Relaxed structures from a DFT study of Ru on Sr's site in SrTiO3 (Pm-3m)

They can include metastable forms and reference structures, such as a clean host or a free molecule. Learned potentials proposed many of the starting structures, and made any amorphous part.

A periodic cell (O36RuSr11Ti12, charge -2), relaxed in HSE06:
60
Lattice="3.9067 7.8133 3.9067 3.9067 3.9067 -7.8133 -3.9067 7.8133 -3.9067" pbc="T T T"
O 1.909 7.815 -9.707
O -0.003 9.743 -9.674
Sr -0.01 11.709 -7.865
Sr 3.889 7.832 -7.797
O 1.964 9.777 -7.768
O 1.979 13.653 -7.781
Sr 3.898 15.608 -7.817
O 1.86 5.95 -7.748
Ti 1.935 5.821 -5.938
Ti -2 9.711 -5.887
Ti 1.926 9.75 -5.91
O 0.015 9.804 -5.876
O 0.009 13.663 -5.906
Ti 1.987 13.656 -5.943
O 1.988 15.618 -5.862
O 1.917 3.9 -5.753
O 3.909 5.902 -5.78
O 1.939 7.826 -5.798
O 5.84 7.822 -5.81
O 3.906 9.752 -5.849
O 1.976 11.731 -5.803
O 3.899 13.674 -5.835
O 5.749 11.719 -5.678
O -1.801 7.811 -5.642
Sr 3.898 7.817 -3.985
Sr -0.005 11.725 -3.96
Sr 3.902 15.621 -3.957
O 1.908 5.868 -3.871
Sr 0.007 7.799 -3.895
O 5.781 9.703 -3.85
O 1.926 9.787 -3.878
Sr 3.887 11.715 -3.911
O -1.833 5.754 -3.835
O -1.82 9.878 -3.842
O 1.909 13.723 -3.841
Ti 5.891 9.813 -2.056
Ti 1.921 5.808 -2.025
Ti -1.997 5.866 -2.03
O 1.926 7.82 -1.963
Ti -2.011 9.733 -2.044
Ti 1.912 9.797 -2.006
O 3.902 9.783 -1.962
Ti 1.923 13.711 -1.97
O 1.988 3.923 -1.943
O 0.022 5.829 -1.86
O -1.872 7.814 -1.89
O 0.027 9.796 -1.873
O 1.97 11.714 -1.925
O 3.911 13.638 -1.934
O 0.003 2.107 -1.737
O 0.006 13.562 -1.745
Sr 3.912 7.814 -0.428
Sr 0.004 7.799 -0.044
Sr 3.886 11.702 -0.045
O 2.034 5.895 0.057
O 2.017 9.74 0.065
O 5.803 9.708 0.07
Ti 1.974 5.863 1.936
Ti 1.997 9.739 1.953
Ru 3.927 7.836 2.277

A periodic cell (O36RuSr11Ti12, charge +2), relaxed in HSE06:
60
Lattice="3.9067 7.8133 3.9067 3.9067 3.9067 -7.8133 -3.9067 7.8133 -3.9067" pbc="T T T"
Ti 1.857 9.826 -9.826
Ti 1.866 13.625 -9.783
O 1.894 11.726 -9.679
Sr -0.038 11.689 -7.854
Sr 3.853 7.763 -7.823
O 2.004 9.755 -7.779
Sr 3.853 11.72 -7.85
O 1.991 13.695 -7.784
Sr 3.854 15.687 -7.826
O 2.42 3.907 -6.279
Ti 1.908 5.886 -5.856
O -1.628 7.829 -5.885
O 1.815 7.752 -5.89
O 3.931 9.564 -5.858
Ti 5.76 9.653 -5.918
Ti 1.891 9.784 -5.929
O 0.024 9.912 -5.891
O 2.112 11.729 -5.851
O 0.019 13.516 -5.904
Ti 1.863 13.645 -5.914
Ti 5.75 13.782 -5.931
O 1.791 15.694 -5.906
O 3.987 6.1 -5.811
Ti -1.983 9.694 -5.751
O 5.64 11.721 -5.759
O 3.915 13.87 -5.827
O 3.975 17.365 -5.78
Ru 6.915 11.715 -4.306
O 1.971 5.688 -3.965
Sr -0.002 11.682 -3.956
O 1.884 2.053 -3.919
O -1.827 5.832 -3.862
Sr -0.024 7.817 -3.871
Sr 3.83 7.793 -3.889
O -1.804 9.795 -3.869
O 1.951 9.771 -3.899
O 5.936 9.913 -3.935
Sr 3.778 11.739 -3.896
O 5.938 13.525 -3.931
O 1.841 13.72 -3.85
Sr 3.854 15.65 -3.909
O 2.118 7.799 -1.995
Ti 1.872 9.765 -2.001
O 3.957 10.017 -1.99
O 3.953 13.464 -1.986
O -1.725 3.863 -1.915
O 1.756 3.851 -1.886
Ti 1.88 5.819 -1.948
O 0.072 5.994 -1.915
O 0.063 9.63 -1.886
Ti 5.782 9.737 -1.919
O -1.705 11.766 -1.927
O 1.738 11.788 -1.934
Ti 1.914 13.743 -1.926
O -0.016 14.206 -1.643
O 2.06 5.885 0.028
Sr 3.867 7.807 -0.002
O 2.057 9.738 0.041
Sr 3.837 11.758 -0.005
O 3.899 9.255 2.26

A periodic cell (O36RuSr11Ti12, charge +4, net moment 2 μB), relaxed in HSE06:
60
Lattice="3.9067 7.8133 3.9067 3.9067 3.9067 -7.8133 -3.9067 7.8133 -3.9067" pbc="T T T"
Ti 1.89 9.863 -9.813
O 0.024 9.672 -9.671
Ti 1.981 13.631 -9.632
O 1.977 11.687 -9.501
O 1.922 13.836 -7.859
Ru 3.46 4.851 -7.811
O 2.112 6.145 -7.8
Sr 0.013 7.834 -7.796
Sr 0.023 11.708 -7.794
Sr 3.89 11.708 -7.82
O 1.938 9.608 -7.73
O 3.888 5.895 -6.048
Ti -1.915 9.834 -5.965
O 1.916 11.711 -5.995
Ti 1.987 9.819 -5.874
O 3.968 9.874 -5.835
O 3.962 13.558 -5.839
O 0.032 13.674 -5.822
Ti 1.889 5.991 -5.677
O -0.052 9.739 -5.698
Ti 1.905 13.62 -5.731
O 1.987 15.624 -5.672
O 1.947 7.81 -5.621
O 6.295 11.809 -5.206
O 1.942 2.193 -3.865
Sr -0.042 3.983 -3.882
O 2.018 5.609 -3.901
O -1.883 5.957 -3.89
Sr -0.03 7.842 -3.851
O -2.554 9.021 -3.909
O 5.867 9.42 -3.901
O 2.032 9.904 -3.878
Sr 0.071 11.731 -3.889
Sr 3.936 11.717 -3.886
O 1.998 13.494 -3.918
Sr 3.886 7.817 -3.836
O 6.316 11.807 -2.572
O 2.029 15.565 -2.199
O 1.988 7.782 -2.099
Ti 5.935 9.623 -2.057
O -0.088 9.74 -2.093
Ti 2.047 9.842 -2.027
O 3.994 13.543 -1.967
O 0.035 13.57 -1.997
O 0.033 5.86 -1.918
O 3.997 9.861 -1.947
Ti 1.888 13.775 -1.891
O -0.026 1.954 -1.774
Ti 1.937 5.937 -1.847
O 1.945 11.651 -1.783
O 1.965 3.845 -1.647
Sr 0.004 4.106 -0.012
Sr 3.931 7.819 0.039
O 1.98 9.539 0.021
Sr 0.042 11.735 -0.047
O 1.969 6.113 0.069
O 1.939 3.892 1.71
Ti 1.876 9.898 1.8
O 1.944 11.7 1.78
Ti 2.003 5.707 1.99

A periodic cell (O36RuSr11Ti12, charge +3, net moment 3 μB), relaxed in HSE06:
60
Lattice="3.9067 7.8133 3.9067 3.9067 3.9067 -7.8133 -3.9067 7.8133 -3.9067" pbc="T T T"
Ti 1.857 9.84 -9.851
O 1.92 11.726 -9.786
Ti 1.879 13.598 -9.802
O 2.117 7.778 -9.596
O 2.129 15.655 -9.586
Sr 3.807 11.744 -7.876
Sr 3.87 7.766 -7.824
Sr -0.048 7.865 -7.81
O 1.99 9.851 -7.771
Sr 0.01 11.729 -7.797
O 1.989 13.585 -7.783
Sr 3.877 15.7 -7.814
O 1.862 7.749 -6.018
Ti 5.742 9.577 -5.965
Ti 5.737 13.841 -5.975
O 1.874 15.655 -6.014
Ti 1.919 9.762 -5.942
O -0.003 9.884 -5.873
O 0.005 13.562 -5.877
Ti 1.866 13.697 -5.928
Ti 1.977 5.822 -5.773
O 3.939 6.006 -5.79
O -1.661 7.797 -5.766
O 3.936 9.624 -5.794
Ti -1.898 9.778 -5.798
O 2.06 11.704 -5.773
O 3.943 13.792 -5.779
O 3.945 17.447 -5.784
O 2.04 3.902 -5.564
Ru 7.022 11.704 -4.684
Sr 0.045 11.713 -3.972
Sr -0.01 3.959 -3.937
O 1.929 5.97 -3.896
Sr 0.004 7.843 -3.88
Sr 3.827 7.8 -3.856
O 1.927 9.661 -3.89
O -1.885 9.903 -3.864
O 6.026 10.236 -3.927
Sr 3.766 11.723 -3.89
O 6.035 13.181 -3.915
O 1.886 13.772 -3.857
O 1.885 17.428 -3.875
O 1.771 3.811 -2.031
Ti 1.856 5.912 -1.956
Ti 1.86 9.841 -2.021
O 3.945 9.866 -2.013
O 1.788 11.734 -2.018
O 3.941 13.523 -2.014
Ti 2.053 13.792 -1.98
O 0.028 5.949 -1.898
O 0.021 9.664 -1.902
O 2.039 7.775 -1.835
Ti 5.811 9.838 -1.827
O -0.023 14.139 -1.781
Sr 3.918 7.817 -0.122
O 2.011 5.707 0.04
O 2.031 9.874 0.043
O 2.029 13.543 0.041
O 1.827 7.804 1.826
O 3.9 9.269 2.135

A periodic cell (O36RuSr11Ti12, charge +4), relaxed in DD-RSH-CAM:
60
Lattice="3.9067 7.8133 3.9067 3.9067 3.9067 -7.8133 -3.9067 7.8133 -3.9067" pbc="T T T"
Ti 1.922 9.875 -9.787
O 0.05 9.709 -9.698
O 2.044 11.742 -9.567
Ti 2.004 13.698 -9.549
Ru 3.288 4.646 -7.824
O 2.019 6.081 -7.803
Sr 0.047 7.848 -7.804
Sr 3.877 7.943 -7.829
O 1.964 9.695 -7.754
Sr 0.064 11.74 -7.8
O 1.891 13.852 -7.812
O 3.977 5.804 -6.22
Ti -1.894 9.849 -6.064
Ti 2.014 9.849 -5.865
O 1.962 11.748 -5.94
O 3.966 13.662 -5.886
O 0.107 5.829 -5.827
O 3.965 9.867 -5.826
O 0.052 13.695 -5.78
Ti 1.914 6.001 -5.72
O 2.02 7.834 -5.688
O -0.047 9.779 -5.739
Ti 1.923 13.693 -5.714
O 1.99 15.658 -5.673
O 6.079 11.788 -5.342
O 1.942 2.232 -3.91
Sr -0.033 4.024 -3.919
O 2.083 5.694 -3.916
O -1.813 5.873 -3.89
O -3.069 7.9 -3.907
O 5.899 9.45 -3.908
O 2.004 9.875 -3.885
Sr 0.091 11.766 -3.88
Sr 3.877 11.758 -3.882
O 2.034 13.581 -3.888
Sr 0.057 7.834 -3.841
Sr 3.876 7.87 -3.806
O 6.094 11.78 -2.471
Ti 5.937 9.686 -2.091
O -0.074 9.786 -2.058
O 2.054 15.649 -2.138
O 1.992 7.812 -2.049
Ti 2.056 9.845 -2.011
O 3.979 9.837 -1.98
O 0.054 13.611 -1.986
O 0.073 5.884 -1.924
Ti 1.902 13.793 -1.882
Ti 1.952 5.917 -1.847
O 1.982 11.691 -1.842
O 1.964 3.868 -1.687
O 0.054 1.886 -1.613
Sr 0.027 7.807 0.003
Sr 3.917 7.829 0.029
O 2.042 9.633 0.036
Sr 0.097 11.795 -0.023
O 1.981 6.088 0.076
O 1.935 3.893 1.743
Ti 1.887 9.916 1.835
O 2.019 11.729 1.849
Ti 1.988 5.759 1.982

A periodic cell (O36RuSr11Ti12, charge +3, net moment 1 μB), relaxed in DD-RSH-CAM:
60
Lattice="3.9067 7.8133 3.9067 3.9067 3.9067 -7.8133 -3.9067 7.8133 -3.9067" pbc="T T T"
Ti 1.862 9.829 -9.826
Ti 1.872 13.62 -9.789
O 1.909 11.725 -9.69
Sr -0.003 11.704 -7.853
Sr 3.872 7.769 -7.844
O 2 9.761 -7.77
O 1.953 13.679 -7.786
Sr 3.861 15.696 -7.843
O 2.457 3.9 -6.345
O -1.642 7.822 -5.885
O 1.827 7.755 -5.896
Ti 5.773 9.638 -5.936
Ti 1.965 9.794 -5.925
O 0.007 9.906 -5.891
O 2.086 11.72 -5.851
O 0.009 13.524 -5.884
Ti 1.857 13.646 -5.917
Ti 5.711 13.797 -5.94
O 3.895 13.86 -5.856
O 1.803 15.689 -5.921
Ti 1.929 5.922 -5.846
O 3.978 6.087 -5.84
O 3.919 9.583 -5.845
Ti -1.837 9.745 -5.756
O 3.975 17.375 -5.777
O 5.61 11.711 -5.711
Ru 6.876 11.742 -4.315
O 1.988 5.69 -3.975
O -1.85 5.828 -3.87
Sr 3.833 7.79 -3.881
O -1.795 9.803 -3.87
O 1.937 9.767 -3.899
O 5.949 9.956 -3.942
Sr 0.024 11.697 -3.937
Sr 3.722 11.756 -3.861
O 5.893 13.508 -3.943
Sr 3.861 15.653 -3.911
Sr -0.01 7.822 -3.847
O 1.853 13.712 -3.847
Ti 1.887 5.849 -1.958
O 2.091 7.777 -1.998
Ti 1.875 9.798 -1.995
O 3.969 9.994 -1.999
O 3.959 13.478 -1.971
O 1.75 3.826 -1.899
O -1.743 3.853 -1.915
O 0.065 5.966 -1.932
O 0.061 9.65 -1.874
Ti 5.795 9.709 -1.907
O -1.73 11.771 -1.915
O 1.765 11.761 -1.931
Ti 1.949 13.787 -1.911
O -0.056 14.206 -1.661
Sr -0.062 7.822 -0.069
O 2.031 5.88 0.033
Sr 3.883 7.802 -0.004
O 5.796 9.847 -0.019
Sr 3.842 11.77 -0.007
O 2.071 9.711 0.056
O 3.811 9.136 2.37

A periodic cell (O36RuSr11Ti12, charge +2, net moment 2 μB), relaxed in DD-RSH-CAM:
60
Lattice="3.9067 7.8133 3.9067 3.9067 3.9067 -7.8133 -3.9067 7.8133 -3.9067" pbc="T T T"
O 0.028 9.669 -9.65
O 2.001 11.692 -9.674
Sr 0.012 11.688 -7.853
O 1.777 13.74 -7.862
O 2.05 9.677 -7.794
O 3.92 5.757 -6.285
O 0.024 9.773 -5.986
O 1.965 11.717 -5.952
O 3.918 13.669 -6.034
Ti 1.986 9.807 -5.92
Ti 1.869 13.649 -5.873
O 0.066 5.791 -5.764
Ti 5.865 9.714 -5.767
Ti -1.85 9.77 -5.793
O 3.933 9.809 -5.791
O 0.016 13.641 -5.762
O 1.933 15.617 -5.758
Ti 1.88 5.969 -5.73
O 1.993 7.801 -5.738
O 5.968 11.719 -5.458
O 2.118 5.691 -3.957
Sr -0.033 3.943 -3.905
O -1.964 5.877 -3.907
Sr -0.021 7.821 -3.872
Sr 3.906 7.835 -3.864
O 5.902 9.489 -3.918
O -1.649 9.712 -3.908
O 1.88 9.849 -3.895
Sr 0.012 11.732 -3.893
Sr 3.82 11.727 -3.896
Ru 7.082 12.46 -3.92
O 2.052 13.587 -3.923
O 5.745 13.787 -3.919
Sr 3.859 15.655 -3.915
O 6.072 11.727 -2.423
O 1.997 7.793 -2.076
O 3.952 9.826 -2.054
O 0.023 13.621 -2.052
O 2.052 15.602 -2.082
Ti -2.019 5.929 -2.035
O 0.044 5.871 -2.032
Ti 5.859 9.681 -1.969
Ti -1.91 9.752 -2.001
Ti 1.967 9.788 -2.023
Ti 1.921 5.879 -1.867
O 1.96 11.686 -1.86
Ti 1.88 13.724 -1.935
O 1.908 3.874 -1.844
O 0.025 9.745 -1.806
O 0.014 1.748 -1.49
Sr -0.044 7.795 -0.059
Sr -0.018 11.743 -0.06
Sr 0.012 3.992 -0.018
O 1.894 6.01 0.016
Sr 3.936 7.786 0.038
O 2.146 9.596 0.041
O 5.747 9.894 -0.018
O 1.934 3.884 1.834
Ti 1.827 9.844 1.808
O 2.034 11.662 1.847

A periodic cell (O36RuSr11Ti12, charge +1, net moment 1 μB), relaxed in DD-RSH-CAM:
60
Lattice="3.9067 7.8133 3.9067 3.9067 3.9067 -7.8133 -3.9067 7.8133 -3.9067" pbc="T T T"
Ti 1.879 9.826 -9.827
Ti 1.893 13.617 -9.809
O 0.039 9.639 -9.676
O 1.94 11.724 -9.748
Sr 3.845 11.725 -7.861
Sr 3.876 7.738 -7.824
O 1.989 9.831 -7.773
Sr -0.017 11.704 -7.806
O 1.984 13.618 -7.78
Sr 3.868 15.704 -7.83
O 1.863 7.778 -5.968
O 1.856 15.676 -5.976
Ti 1.962 5.799 -5.852
Ti 1.915 9.74 -5.921
Ti 5.769 9.657 -5.929
O 0.019 9.879 -5.863
O 5.694 11.724 -5.94
O 0.011 13.586 -5.869
Ti 1.892 13.67 -5.908
Ti 5.762 13.788 -5.94
O 3.943 5.997 -5.78
O -1.676 7.821 -5.792
O 3.93 9.628 -5.821
Ti -1.96 9.684 -5.828
O 2.068 11.732 -5.784
O 3.931 13.819 -5.811
O 2.039 3.91 -5.637
Ru 7.056 11.714 -4.61
Sr 0.009 11.684 -3.962
O -1.867 5.756 -3.859
O 1.942 5.939 -3.882
Sr 0.006 7.8 -3.896
Sr 3.83 7.78 -3.881
O 1.939 9.707 -3.887
O -1.877 9.877 -3.863
O 5.977 10.082 -3.9
Sr 3.828 11.721 -3.906
O 5.982 13.359 -3.896
O 1.902 13.769 -3.871
Sr 3.848 15.654 -3.905
O 1.907 17.485 -3.867
O 1.808 3.874 -2.004
Ti 1.875 5.821 -1.972
Ti 1.889 9.763 -1.998
O 3.929 9.884 -1.984
O 1.801 11.775 -2.011
O 3.934 13.551 -1.983
Ti 1.967 13.723 -1.962
O 0.032 5.95 -1.903
O 2.042 7.826 -1.86
O 0.027 9.689 -1.909
Ti 5.83 9.81 -1.926
O -1.797 3.864 -1.819
O -1.8 11.767 -1.827
O 0 14.062 -1.806
Sr 3.897 7.811 -0.083
O 1.996 5.765 0.036
O 2.002 9.873 0.038
Sr 3.897 11.747 -0.048
O 3.909 9.385 2.101

A periodic cell (O36RuSr11Ti12), relaxed in DD-RSH-CAM:
60
Lattice="3.9067 7.8133 3.9067 3.9067 3.9067 -7.8133 -3.9067 7.8133 -3.9067" pbc="T T T"
O 2.021 11.694 -9.664
O 0.025 9.687 -9.646
Sr 0.002 11.696 -7.85
O 2.054 9.668 -7.801
O 1.808 13.739 -7.839
O 3.934 5.787 -6.159
O 0.031 9.759 -5.973
O 3.922 13.647 -6.019
Ti 1.967 9.778 -5.915
O 1.965 11.711 -5.944
Ti 1.921 13.669 -5.881
Ti 1.903 5.9 -5.805
Ti -1.932 9.736 -5.82
O 3.932 9.788 -5.793
Ti 5.883 9.751 -5.792
O 0.018 13.657 -5.765
O 1.96 15.602 -5.755
O 0.035 5.813 -5.738
O 1.995 7.8 -5.734
O 5.943 11.694 -5.571
O 1.853 2.067 -3.904
Sr -0.022 3.928 -3.907
O 2.098 5.723 -3.947
O -1.972 5.889 -3.904
Sr -0.002 7.81 -3.899
Sr 3.908 7.824 -3.887
O 5.889 9.508 -3.904
O -1.68 9.728 -3.911
O 1.889 9.845 -3.889
Sr 0.017 11.714 -3.914
Sr 3.867 11.726 -3.909
Ru 7.066 12.474 -3.917
O 2.06 13.577 -3.904
O 5.657 13.865 -3.911
Sr 3.873 15.65 -3.922
O 5.953 11.7 -2.237
O 1.987 7.8 -2.063
O 0.025 13.602 -2.06
O 2.038 15.61 -2.079
Ti -2.003 5.916 -2.034
O 0.041 5.857 -2.034
Ti -1.949 9.748 -2.022
Ti 1.962 9.769 -2.001
O 3.939 9.781 -2.029
Ti 5.875 9.752 -1.995
O 1.951 3.903 -1.855
Ti 1.941 5.85 -1.902
O 1.978 11.695 -1.854
Ti 1.903 13.699 -1.941
O 0.035 9.752 -1.818
O 0.033 1.869 -1.673
Sr 0.002 3.949 -0.016
O 1.899 5.992 0.012
Sr -0.024 7.799 -0.042
Sr 3.933 7.805 0.022
O 2.113 9.617 0.039
Sr -0.012 11.716 -0.044
O 1.947 3.88 1.844
O 2.01 11.688 1.829
Ti 1.907 9.818 1.884

A periodic cell (O36RuSr11Ti12, charge -1, net moment 1 μB), relaxed in DD-RSH-CAM:
60
Lattice="3.9067 7.8133 3.9067 3.9067 3.9067 -7.8133 -3.9067 7.8133 -3.9067" pbc="T T T"
O -0.007 9.758 -9.67
Sr -0.014 11.717 -7.853
O 1.86 5.937 -7.752
Sr 3.875 7.825 -7.797
O 1.964 9.78 -7.768
O 1.982 13.655 -7.778
Sr 3.887 15.62 -7.816
Ti 1.956 5.819 -5.931
Ti -1.981 9.763 -5.872
O 0.015 9.783 -5.864
Ti 1.923 9.752 -5.906
O 0.017 13.684 -5.899
Ti 1.964 13.654 -5.933
Ti 5.855 13.714 -5.857
O 1.994 15.617 -5.852
O 1.898 3.901 -5.763
O -0.001 5.849 -5.833
O 3.911 5.887 -5.781
O 1.964 7.829 -5.813
O 5.823 7.824 -5.816
O 3.919 9.779 -5.847
O 1.96 11.73 -5.81
O 5.834 11.725 -5.752
O 3.905 13.649 -5.831
O 5.791 15.626 -5.806
O -1.853 7.812 -5.719
Sr 3.886 7.803 -3.977
O 1.915 5.862 -3.865
Sr -0.002 7.794 -3.922
O 5.786 9.706 -3.858
O 1.932 9.781 -3.877
Sr -0.004 11.729 -3.949
Sr 3.914 11.709 -3.924
Sr 3.882 15.631 -3.939
O -1.845 5.768 -3.837
O -1.834 9.857 -3.846
O 1.911 13.708 -3.833
Ti 5.889 9.814 -2.051
Ti 1.912 5.82 -2.011
Ti -2.006 5.888 -2.018
Ti -2.001 9.72 -2.032
Ti 1.919 9.779 -2.003
O 3.903 9.756 -1.965
Ti 1.96 13.647 -1.962
O 2.011 3.923 -1.94
O 0.025 5.81 -1.877
O -1.862 7.813 -1.893
O 1.918 7.82 -1.948
O 0.031 9.814 -1.889
O 1.996 11.715 -1.933
O -0.004 2.12 -1.76
O 0.012 13.555 -1.772
Sr 3.911 7.813 -0.427
Sr 0.008 7.8 -0.034
Sr 3.893 11.695 -0.045
O 2.033 5.877 0.061
O 5.791 9.725 0.089
O 2.012 9.759 0.073
Ti 1.948 5.817 1.937
Ru 3.941 7.84 2.357

A periodic cell (O36RuSr11Ti12, charge -2), relaxed in DD-RSH-CAM:
60
Lattice="3.9067 7.8133 3.9067 3.9067 3.9067 -7.8133 -3.9067 7.8133 -3.9067" pbc="T T T"
O 1.911 7.818 -9.714
O -0.004 9.739 -9.677
O 1.862 5.949 -7.752
Sr 3.893 7.828 -7.794
O 1.961 9.772 -7.769
Sr -0.007 11.711 -7.849
O 1.979 13.656 -7.779
Sr 3.897 15.61 -7.811
Ti 1.943 5.823 -5.927
Ti -1.993 9.717 -5.878
O 0.017 9.806 -5.865
Ti 1.932 9.752 -5.898
O 0.008 13.659 -5.895
Ti 1.989 13.656 -5.929
O 1.985 15.619 -5.861
O 1.914 3.9 -5.763
O 3.907 5.907 -5.777
O 1.938 7.824 -5.801
O 5.838 7.817 -5.813
O 3.901 9.746 -5.844
O 1.978 11.73 -5.814
O 3.896 13.677 -5.834
O -1.794 7.812 -5.673
O 5.738 11.72 -5.701
Sr 3.904 7.816 -3.979
O 1.916 5.859 -3.872
Sr 0.005 7.8 -3.894
O 5.786 9.702 -3.856
O 1.93 9.788 -3.878
Sr -0.011 11.724 -3.949
Sr 3.892 11.717 -3.9
Sr 3.905 15.624 -3.946
O -1.844 5.76 -3.841
O -1.835 9.87 -3.846
O 1.923 13.71 -3.844
Ti 1.921 5.81 -2.012
Ti -1.994 5.87 -2.021
O 1.923 7.819 -1.963
Ti -2.007 9.735 -2.034
Ti 1.915 9.798 -1.994
O 3.902 9.784 -1.96
Ti 5.898 9.817 -2.048
Ti 1.929 13.707 -1.959
O 1.983 3.926 -1.937
O 0.02 5.832 -1.876
O -1.872 7.813 -1.885
O 0.024 9.794 -1.887
O 1.971 11.71 -1.926
O 3.914 13.637 -1.929
O 0.001 2.109 -1.768
O 0.006 13.55 -1.777
Sr 3.912 7.815 -0.434
Sr 0.004 7.799 -0.037
Sr 3.886 11.703 -0.039
O 2.013 5.887 0.055
O 2.001 9.746 0.061
O 5.817 9.723 0.069
Ti 1.976 5.867 1.948
Ti 1.992 9.745 1.965
Ru 3.926 7.832 2.236

A periodic cell (O36RuSr11Ti12, charge +2), relaxed in DD-RSH-CAM:
60
Lattice="3.9067 7.8133 3.9067 3.9067 3.9067 -7.8133 -3.9067 7.8133 -3.9067" pbc="T T T"
Ti 1.865 9.827 -9.818
Ti 1.875 13.626 -9.778
O 1.91 11.725 -9.683
Sr 3.847 11.72 -7.858
Sr 3.855 7.763 -7.829
O 1.993 9.761 -7.78
Sr -0.033 11.69 -7.846
O 1.98 13.686 -7.784
Sr 3.856 15.687 -7.832
O 2.392 3.906 -6.286
Ti 1.925 5.888 -5.857
O -1.641 7.828 -5.884
O 1.833 7.752 -5.899
O 3.925 9.582 -5.862
Ti 5.757 9.657 -5.919
Ti 1.9 9.781 -5.921
O 0.022 9.894 -5.884
O 2.088 11.728 -5.85
O 0.015 13.536 -5.897
Ti 1.869 13.649 -5.905
Ti 5.748 13.777 -5.931
O 1.808 15.693 -5.914
O 3.985 6.081 -5.814
O 3.912 13.854 -5.833
O 3.975 17.381 -5.788
Ti -1.97 9.696 -5.744
O 5.641 11.721 -5.749
Ru 6.909 11.715 -4.306
O 1.973 5.698 -3.966
Sr 0.003 11.68 -3.95
O 1.894 2.045 -3.927
O -1.829 5.83 -3.865
Sr -0.018 7.816 -3.866
Sr 3.83 7.787 -3.887
O -1.81 9.797 -3.868
O 1.949 9.77 -3.9
O 5.933 9.926 -3.942
Sr 3.769 11.742 -3.887
O 5.937 13.514 -3.937
O 1.849 13.721 -3.853
Sr 3.851 15.656 -3.909
O 2.097 7.8 -1.995
Ti 1.879 9.767 -1.996
O 3.957 9.994 -1.99
O 3.958 13.48 -1.983
O -1.744 3.857 -1.916
O 1.772 3.851 -1.889
Ti 1.889 5.819 -1.946
O 0.07 5.974 -1.919
O 0.06 9.648 -1.89
Ti 5.795 9.735 -1.92
O -1.728 11.77 -1.922
O 1.757 11.784 -1.935
Ti 1.927 13.751 -1.915
O -0.022 14.195 -1.65
O 2.047 5.886 0.03
Sr 3.873 7.807 0.001
O 2.047 9.736 0.042
Sr 3.84 11.761 -0.004
O 3.895 9.266 2.253

A periodic cell (O36RuSr11Ti12, charge +4, net moment 2 μB), relaxed in DD-RSH-CAM:
60
Lattice="3.9067 7.8133 3.9067 3.9067 3.9067 -7.8133 -3.9067 7.8133 -3.9067" pbc="T T T"
Ti 1.89 9.855 -9.815
O 0.02 9.672 -9.677
Ti 1.979 13.618 -9.631
O 1.975 11.682 -9.517
O 1.911 13.807 -7.857
Ru 3.457 4.87 -7.81
O 2.13 6.163 -7.8
Sr 0.003 7.844 -7.793
Sr 0.025 11.701 -7.786
Sr 3.887 11.699 -7.825
O 1.94 9.624 -7.727
O 3.882 5.889 -6.052
Ti -1.918 9.824 -5.967
O 1.923 11.709 -5.971
Ti 1.992 9.815 -5.866
O 3.97 9.865 -5.832
O 3.965 13.568 -5.838
O 0.032 13.669 -5.816
Ti 1.893 5.999 -5.677
O -0.057 9.741 -5.708
Ti 1.908 13.616 -5.733
O 1.983 15.618 -5.688
O 1.949 7.816 -5.631
O 6.29 11.838 -5.199
O 1.939 2.168 -3.867
Sr -0.042 3.99 -3.884
O 2.02 5.632 -3.904
O -1.882 5.944 -3.893
O -2.557 9.066 -3.908
O 5.872 9.423 -3.902
O 2.024 9.888 -3.876
Sr 0.074 11.729 -3.889
Sr 3.929 11.717 -3.885
O 1.995 13.508 -3.918
Sr -0.03 7.84 -3.848
Sr 3.888 7.816 -3.83
O 6.307 11.832 -2.584
O 2.021 15.564 -2.186
O 1.994 7.781 -2.079
Ti 5.938 9.61 -2.06
O -0.093 9.734 -2.085
Ti 2.052 9.834 -2.025
O 3.996 9.851 -1.959
O 0.032 13.565 -1.995
O 4 13.557 -1.965
O 0.036 5.864 -1.919
Ti 1.888 13.769 -1.894
O -0.033 1.956 -1.767
Ti 1.944 5.931 -1.848
O 1.952 11.647 -1.799
O 1.961 3.843 -1.674
Sr 0.048 11.731 -0.054
Sr 0.012 4.12 -0.016
Sr 3.929 7.809 0.036
O 1.983 9.559 0.024
O 1.968 6.087 0.07
O 1.939 3.884 1.731
Ti 1.877 9.905 1.8
O 1.945 11.705 1.787
Ti 2.006 5.692 1.996

A periodic cell (O36RuSr11Ti12, charge +3, net moment 3 μB), relaxed in DD-RSH-CAM:
60
Lattice="3.9067 7.8133 3.9067 3.9067 3.9067 -7.8133 -3.9067 7.8133 -3.9067" pbc="T T T"
Ti 1.857 9.838 -9.842
O 1.935 11.728 -9.766
Ti 1.885 13.597 -9.781
O 2.107 7.777 -9.605
Sr 3.803 11.735 -7.884
Sr 3.871 7.753 -7.828
O 1.984 9.84 -7.77
Sr 0.007 11.714 -7.777
O 1.982 13.601 -7.794
Sr 3.87 15.701 -7.825
O 1.87 7.761 -6.004
Ti 5.731 9.589 -5.968
Ti 5.725 13.841 -5.979
O 1.873 15.669 -6.007
Ti 1.917 9.738 -5.938
O 0.004 9.876 -5.867
O 0.011 13.585 -5.872
Ti 1.867 13.681 -5.914
Ti 1.991 5.799 -5.766
O 3.935 5.993 -5.795
O -1.66 7.81 -5.775
O 3.933 9.634 -5.808
Ti -1.886 9.741 -5.775
O 2.054 11.72 -5.788
O 3.938 13.799 -5.802
O 3.944 17.459 -5.789
O 2.04 3.911 -5.571
Ru 7.023 11.709 -4.687
Sr 0.041 11.699 -3.967
Sr -0.015 3.949 -3.935
O -1.877 5.748 -3.862
O 1.934 5.953 -3.895
Sr 0.007 7.823 -3.87
O 1.933 9.688 -3.888
O -1.884 9.886 -3.869
O 6.016 10.251 -3.948
Sr 3.761 11.714 -3.888
O 6.025 13.182 -3.931
O 1.895 13.773 -3.862
Sr 3.85 15.673 -3.905
O 1.895 17.451 -3.877
Sr 3.817 7.789 -3.847
O 1.785 3.831 -2.017
Ti 1.854 5.875 -1.955
Ti 1.865 9.807 -2.016
O 3.951 9.87 -2.005
O 1.801 11.755 -2.014
O 3.941 13.537 -2.011
Ti 2.065 13.762 -1.972
O 0.033 5.94 -1.9
O 2.032 7.792 -1.854
O 0.025 9.684 -1.907
Ti 5.815 9.82 -1.82
O -1.792 11.759 -1.794
O -0.023 14.161 -1.777
Sr 3.914 7.816 -0.128
O 2.005 5.731 0.036
O 2.017 9.88 0.039
O 1.84 7.812 1.822
O 3.897 9.27 2.136
